Relaxed structures: Ga8Te5Se3

In Ga8Te5Se3, a fraction x of the Se atoms was replaced by S. Every composition used one cell of 16 atoms with 3 of these sites, and the atoms and the lattice relaxed.

Ga8Te5Se3 (Pm), relaxed in r2SCAN+D3(BJ) (VASP):
{"group": "Pm", "cell": {"a": 6.828, "b": 3.959, "c": 16.736, "beta": 90.74}, "sites": [["Ga", "1a", 0.1467, 0, 0.1743], ["Ga", "1a", 0.1584, 0, 0.3189], ["Ga", "1a", 0.8358, 0, 0.6795], ["Ga", "1a", 0.8508, 0, 0.8246], ["Ga", "1b", 0.3408, 0.5, 0.8253], ["Ga", "1b", 0.3493, 0.5, 0.6802], ["Ga", "1b", 0.6624, 0.5, 0.1737], ["Ga", "1b", 0.6634, 0.5, 0.3187], ["Se", "1a", 0.1797, 0, 0.8883], ["Se", "1a", 0.82, 0, 0.109], ["Se", "1b", 0.6727, 0.5, 0.6152], ["Te", "1a", 0.1748, 0, 0.6021], ["Te", "1a", 0.8282, 0, 0.3984], ["Te", "1b", 0.3176, 0.5, 0.0966], ["Te", "1b", 0.3307, 0.5, 0.3958], ["Te", "1b", 0.684, 0.5, 0.9035]]}

Ga8Te5Se3 (Pm), relaxed in rev-vdW-DF2 (VASP):
{"group": "Pm", "cell": {"a": 6.889, "b": 3.997, "c": 16.701, "beta": 90.77}, "sites": [["Ga", "1a", 0.1457, 0, 0.1741], ["Ga", "1a", 0.1569, 0, 0.3204], ["Ga", "1a", 0.8361, 0, 0.6783], ["Ga", "1a", 0.8519, 0, 0.8252], ["Ga", "1b", 0.3425, 0.5, 0.8257], ["Ga", "1b", 0.35, 0.5, 0.6789], ["Ga", "1b", 0.6617, 0.5, 0.173], ["Ga", "1b", 0.663, 0.5, 0.3198], ["Se", "1a", 0.1811, 0, 0.8905], ["Se", "1a", 0.8193, 0, 0.1066], ["Se", "1b", 0.6731, 0.5, 0.6121], ["Te", "1a", 0.1752, 0, 0.5995], ["Te", "1a", 0.8268, 0, 0.4014], ["Te", "1b", 0.3161, 0.5, 0.0948], ["Te", "1b", 0.3303, 0.5, 0.3983], ["Te", "1b", 0.6856, 0.5, 0.9057]]}

Ga8Te5Se2S (Pm), relaxed in rev-vdW-DF2 (VASP):
{"group": "Pm", "cell": {"a": 6.846, "b": 3.977, "c": 16.666, "beta": 90.83}, "sites": [["Ga", "1a", 0.1457, 0, 0.1744], ["Ga", "1a", 0.1569, 0, 0.321], ["Ga", "1a", 0.8299, 0, 0.6765], ["Ga", "1a", 0.8492, 0, 0.824], ["Ga", "1b", 0.3441, 0.5, 0.8241], ["Ga", "1b", 0.3574, 0.5, 0.6772], ["Ga", "1b", 0.6614, 0.5, 0.173], ["Ga", "1b", 0.6635, 0.5, 0.32], ["S", "1b", 0.673, 0.5, 0.6189], ["Se", "1a", 0.1806, 0, 0.8886], ["Se", "1a", 0.8189, 0, 0.106], ["Te", "1a", 0.1754, 0, 0.5983], ["Te", "1a", 0.8267, 0, 0.4026], ["Te", "1b", 0.3154, 0.5, 0.0941], ["Te", "1b", 0.3311, 0.5, 0.3994], ["Te", "1b", 0.686, 0.5, 0.906]]}

Ga8Te5SeS2 (Pm), relaxed in rev-vdW-DF2 (VASP):
{"group": "Pm", "cell": {"a": 6.799, "b": 3.957, "c": 16.617, "beta": 91.24}, "sites": [["Ga", "1a", 0.1291, 0, 0.1719], ["Ga", "1a", 0.1485, 0, 0.3189], ["Ga", "1a", 0.8365, 0, 0.677], ["Ga", "1a", 0.856, 0, 0.825], ["Ga", "1b", 0.354, 0.5, 0.8248], ["Ga", "1b", 0.3648, 0.5, 0.6775], ["Ga", "1b", 0.6581, 0.5, 0.1712], ["Ga", "1b", 0.6603, 0.5, 0.3188], ["S", "1a", 0.8084, 0, 0.1124], ["S", "1b", 0.6793, 0.5, 0.6182], ["Se", "1a", 0.1903, 0, 0.8893], ["Te", "1a", 0.1806, 0, 0.5981], ["Te", "1a", 0.8221, 0, 0.4031], ["Te", "1b", 0.3049, 0.5, 0.0923], ["Te", "1b", 0.3264, 0.5, 0.3972], ["Te", "1b", 0.6962, 0.5, 0.9085]]}

Ga8Te5S3 (Pm), relaxed in rev-vdW-DF2 (VASP):
{"group": "Pm", "cell": {"a": 6.746, "b": 3.939, "c": 16.593, "beta": 93.25}, "sites": [["Ga", "1a", 0.1041, 0, 0.1701], ["Ga", "1a", 0.1358, 0, 0.3175], ["Ga", "1a", 0.8518, 0, 0.6798], ["Ga", "1a", 0.8901, 0, 0.828], ["Ga", "1b", 0.3757, 0.5, 0.827], ["Ga", "1b", 0.376, 0.5, 0.6792], ["Ga", "1b", 0.6287, 0.5, 0.1704], ["Ga", "1b", 0.6449, 0.5, 0.3182], ["S", "1a", 0.2228, 0, 0.8828], ["S", "1a", 0.775, 0, 0.1118], ["S", "1b", 0.688, 0.5, 0.6207], ["Te", "1a", 0.1872, 0, 0.5984], ["Te", "1a", 0.8156, 0, 0.4025], ["Te", "1b", 0.2707, 0.5, 0.0887], ["Te", "1b", 0.3181, 0.5, 0.3977], ["Te", "1b", 0.7306, 0.5, 0.9113]]}
